Relaxed structures: WMoS4

In WMoS4 at 0.5 GPa, every W atom was replaced by Ti, Nb, Sn or Ta. Each began in the structure of WMoS4, and the atoms and the lattice relaxed at 0.5 GPa within its symmetry.

TiMoS4 (P-6m2), at 0.5 GPa, relaxed in PBE+D3(BJ):
{"group": "P-6m2", "cell": {"a": 3.213, "c": 11.808}, "sites": [["Mo", "1a", 0, 0, 0], ["S", "2g", 0, 0, 0.3708], ["S", "2h", "1/3", "2/3", 0.1305], ["Ti", "1d", "1/3", "2/3", 0.5]]}

NbMoS4 (P-6m2), at 0.5 GPa, relaxed in PBE+D3(BJ):
{"group": "P-6m2", "cell": {"a": 3.22, "c": 11.898}, "sites": [["Mo", "1a", 0, 0, 0], ["Nb", "1d", "1/3", "2/3", 0.5], ["S", "2g", 0, 0, 0.366], ["S", "2h", "1/3", "2/3", 0.1293]]}

SnMoS4 (P-6m2), at 0.5 GPa, relaxed in PBE+D3(BJ):
{"group": "P-6m2", "cell": {"a": 3.363, "c": 11.789}, "sites": [["Mo", "1a", 0, 0, 0], ["S", "2g", 0, 0, 0.3605], ["S", "2h", "1/3", "2/3", 0.1272], ["Sn", "1d", "1/3", "2/3", 0.5]]}

TaMoS4 (P-6m2), at 0.5 GPa, relaxed in PBE+D3(BJ):
{"group": "P-6m2", "cell": {"a": 3.223, "c": 11.932}, "sites": [["Mo", "1a", 0, 0, 0], ["S", "2g", 0, 0, 0.3666], ["S", "2h", "1/3", "2/3", 0.1289], ["Ta", "1d", "1/3", "2/3", 0.5]]}
